Relaxed structures: RuNi

In RuNi, every Ni atom was replaced by Pd or Pt. Each began in the structure of RuNi, and the atoms and the lattice relaxed within its symmetry.

RuNi (P-3m1), relaxed in r2SCAN (our DFT code):
{"group": "P-3m1", "cell": {"a": 2.647, "c": 8.052}, "sites": [["Ni", "2d", "1/3", "2/3", 0.6197], ["Ru", "2d", "1/3", "2/3", 0.1297]]}

RuNi (P-3m1), relaxed in LDA (VASP):
{"group": "P-3m1", "cell": {"a": 2.616, "c": 7.966}, "sites": [["Ni", "2d", "1/3", "2/3", 0.6191], ["Ru", "2d", "1/3", "2/3", 0.1299]]}

RuNi (P-3m1), relaxed in MS-B86bl (VASP):
{"group": "P-3m1", "cell": {"a": 2.644, "c": 8.051}, "sites": [["Ni", "2d", "1/3", "2/3", 0.6195], ["Ru", "2d", "1/3", "2/3", 0.13]]}

RuNi (P-3m1), relaxed in r2SCAN+rVV10 (VASP):
{"group": "P-3m1", "cell": {"a": 2.642, "c": 8.038}, "sites": [["Ni", "2d", "1/3", "2/3", 0.6194], ["Ru", "2d", "1/3", "2/3", 0.1298]]}

RuPd (P-3m1), relaxed in r2SCAN (our DFT code):
{"group": "P-3m1", "cell": {"a": 2.734, "c": 8.79}, "sites": [["Pd", "2d", "1/3", "2/3", 0.6328], ["Ru", "2d", "1/3", "2/3", 0.1135]]}

RuPd (P-3m1), relaxed in PBEsol (our DFT code):
{"group": "P-3m1", "cell": {"a": 2.719, "c": 8.731}, "sites": [["Pd", "2d", "1/3", "2/3", 0.6324], ["Ru", "2d", "1/3", "2/3", 0.1143]]}

RuPd (P-3m1), relaxed in LDA (VASP):
{"group": "P-3m1", "cell": {"a": 2.7, "c": 8.659}, "sites": [["Pd", "2d", "1/3", "2/3", 0.6322], ["Ru", "2d", "1/3", "2/3", 0.1144]]}

RuPd (P-3m1), relaxed in MS-B86bl (VASP):
{"group": "P-3m1", "cell": {"a": 2.728, "c": 8.762}, "sites": [["Pd", "2d", "1/3", "2/3", 0.6328], ["Ru", "2d", "1/3", "2/3", 0.1144]]}

RuPd (P-3m1), relaxed in r2SCAN+rVV10 (VASP):
{"group": "P-3m1", "cell": {"a": 2.729, "c": 8.766}, "sites": [["Pd", "2d", "1/3", "2/3", 0.6326], ["Ru", "2d", "1/3", "2/3", 0.1136]]}

RuPt (P-3m1), relaxed in r2SCAN (our DFT code):
{"group": "P-3m1", "cell": {"a": 2.735, "c": 8.942}, "sites": [["Pt", "2d", "1/3", "2/3", 0.6356], ["Ru", "2d", "1/3", "2/3", 0.1122]]}

RuPt (P-3m1), relaxed in PBEsol (our DFT code):
{"group": "P-3m1", "cell": {"a": 2.724, "c": 8.872}, "sites": [["Pt", "2d", "1/3", "2/3", 0.6349], ["Ru", "2d", "1/3", "2/3", 0.1131]]}

RuPt (P-3m1), relaxed in LDA (VASP):
{"group": "P-3m1", "cell": {"a": 2.709, "c": 8.829}, "sites": [["Pt", "2d", "1/3", "2/3", 0.6351], ["Ru", "2d", "1/3", "2/3", 0.1128]]}

RuPt (P-3m1), relaxed in MS-B86bl (VASP):
{"group": "P-3m1", "cell": {"a": 2.723, "c": 8.879}, "sites": [["Pt", "2d", "1/3", "2/3", 0.6344], ["Ru", "2d", "1/3", "2/3", 0.1138]]}

RuPt (P-3m1), relaxed in r2SCAN+rVV10 (VASP):
{"group": "P-3m1", "cell": {"a": 2.731, "c": 8.92}, "sites": [["Pt", "2d", "1/3", "2/3", 0.6353], ["Ru", "2d", "1/3", "2/3", 0.1124]]}

RuPt (P-3m1), held on the lattice of RuNi, relaxed in r2SCAN (our DFT code):
{"group": "P-3m1", "cell": {"a": 2.647, "c": 8.052}, "sites": [["Pt", "2d", "1/3", "2/3", 0.6318], ["Ru", "2d", "1/3", "2/3", 0.1172]]}

RuPt (P-3m1), held on the lattice of RuNi, relaxed in PBEsol (our DFT code):
{"group": "P-3m1", "cell": {"a": 2.634, "c": 8.051}, "sites": [["Pt", "2d", "1/3", "2/3", 0.6318], ["Ru", "2d", "1/3", "2/3", 0.1173]]}

RuPt (P-3m1), held on the lattice of RuNi, relaxed in LDA (VASP):
{"group": "P-3m1", "cell": {"a": 2.616, "c": 7.966}, "sites": [["Pt", "2d", "1/3", "2/3", 0.632], ["Ru", "2d", "1/3", "2/3", 0.117]]}

RuPt (P-3m1), held on the lattice of RuNi, relaxed in MS-B86bl (VASP):
{"group": "P-3m1", "cell": {"a": 2.644, "c": 8.051}, "sites": [["Pt", "2d", "1/3", "2/3", 0.6312], ["Ru", "2d", "1/3", "2/3", 0.1181]]}

RuPt (P-3m1), held on the lattice of RuNi, relaxed in r2SCAN+rVV10 (VASP):
{"group": "P-3m1", "cell": {"a": 2.642, "c": 8.038}, "sites": [["Pt", "2d", "1/3", "2/3", 0.6319], ["Ru", "2d", "1/3", "2/3", 0.117]]}
